Ca6SiGeO2 (Fm-3m)

This crystal was modelled from Ca3GeO (Pm-3m) by replacing 50% of the Ge by Si in an ordered pattern.

VASP relaxed the cell in r2SCAN, with PBE PAW potentials (O, Si, Ca_sv, Ge_d), a 520 eV cutoff, Gaussian smearing of 0.02 eV. A copy was also relaxed with the hybrid HSE06 (VASP) and PBEsol (VASP).

Computing times, on virtual CPUs of a shared Intel Xeon server
Method | k-points | One run
r2SCAN (VASP) | 5×5×5 | not given
PBEsol (VASP) | 5×5×5 | not given
MS2 (GPAW) | 5×5×5 | 18 min on 8 CPUs
HSE12s (VASP) | 3×3×3 | not given
HSE06 (VASP) | 3×3×3 | not given
One run is the wall time to compute the 10-atom cell from scratch, at fixed geometry with those k-points, plus any analysis of its bands, orbitals and charges, which differs between methods. Semilocal runs correct the energies, forces and stresses of HSE12s (VASP) and HSE06 (VASP) for a coarse k-mesh, and a single run's time leaves them out.

The HSE06 k-mesh is coarse, which can put its gap about 0.05 eV off.

The crystal is cubic (Fm-3m). Its primitive cell in JSON:
{"lattice_angstrom": [[4.7111, 0.0, 4.7111], [0.0, 4.7111, 4.7111], [0.0, -4.7111, 4.7111]], "species": ["O", "O", "Ca", "Ca", "Ca", "Ca", "Ca", "Ca", "Si", "Ge"], "fractional": [[0.5, 0.25, 0.75], [0.5, 0.75, 0.25], [0.0, 0.5, 0.0], [0.0, 0.0, 0.5], [0.5, 0.0, 0.0], [0.5, 0.5, 0.5], [0.5, 0.0, 0.5], [0.5, 0.5, 0.0], [0.0, 0.0, 0.0], [0.0, 0.5, 0.5]]}

Property | Method and value
Band gap (eV) | r2SCAN gives 0.22, HSE06 gives 0.49, PBEsol gives 0.00
Formation energy (eV/atom) | r2SCAN gives −1.695, HSE06 gives −1.563, PBEsol gives −1.594
Volume per atom (Å³) | r2SCAN gives 20.91, HSE06 gives 20.98, PBEsol gives 20.37
Bulk modulus (GPa) | r2SCAN gives 65, PBEsol gives 64

The r2SCAN gap is so narrow that the bands may be crossed or inverted.

A sample of this composition has been made, with a cell that fits Imma (Ohashi et al., 2020).

At 0 K, PBEsol finds it unstable, with imaginary vibration at the zone centre (down to 40i cm⁻¹).